Computed properties of Ta2Mo2S3Se5 (Cm)

The starting structure is that of MoSe2 (P6_3/mmc), with 1/2 of the Mo replaced by Ta and 3/8 of the Se replaced by S in one ordered arrangement.

r2SCAN+D3(BJ): meta-GGA DFT (VASP), gave the structure
rev-vdW-DF2: plane-wave DFT (VASP), relaxed for itself
mTASK: meta-GGA DFT (VASP), at the r2SCAN+D3(BJ) geometry

Computing times, on virtual CPUs of a shared Intel Xeon server
Method | k-points | One run
r2SCAN+D3(BJ) (VASP) | 9×6×9 | not given
r2SCAN+D3(BJ) (GPAW) | 9×6×9 | 30 min on 8 CPUs
rev-vdW-DF2 (VASP) | 9×6×9 | not given
mTASK (VASP) | 9×6×9 | not given
One run is the wall time to compute the 12-atom cell from scratch, at fixed geometry with those k-points, plus any analysis of its bands, orbitals and charges, which differs between methods.

The formation energy's elemental references include the S8 molecule. mTASK is a more strongly nonlocal form of the meta-GGA TASK, made for the gaps of low-dimensional materials. The density of states is a broadened average over interpolated bands, and can be 20% or more from the value at the Fermi level itself. The k-mesh alone can make changes of about 3% in the density of states, so its trend here is hardly resolved.

data_Ta2Mo2S3Se5
_symmetry_space_group_name_H-M 'Cm'
_symmetry_Int_Tables_number 8
_cell_length_a 26.018
_cell_length_b 3.329
_cell_length_c 5.779
_cell_angle_alpha 90
_cell_angle_beta 102.46
_cell_angle_gamma 90
loop_
_atom_site_label
_atom_site_fract_x
_atom_site_fract_y
_atom_site_fract_z
S1 0.9351 0 0.2618
S2 0.1868 0 0.8594
S3 0.0622 0 0.7383
Se1 0.6898 0 0.3572
Se2 0.8109 0 0.14
Se3 0.5591 0 0.2303
Se4 0.4414 0 0.7675
Se5 0.3124 0 0.6432
Mo1 0.8767 0 0.5341
Mo2 0.3768 0 0.0419
Ta1 0.6245 0 0.9473
Ta2 0.1244 0 0.479

Method | Formation energy (eV/atom) | Volume per atom (Å³) | Density of states within 0.4 eV of E_F (states/eV per atom)
r2SCAN+D3(BJ) | −0.953 | 20.37 | 0.33
rev-vdW-DF2 | −0.880 | 20.31 | 0.38
mTASK | n/a | n/a | 0.29

It has no band gap in r2SCAN+D3(BJ), and the states at the Fermi level are mainly Ta d.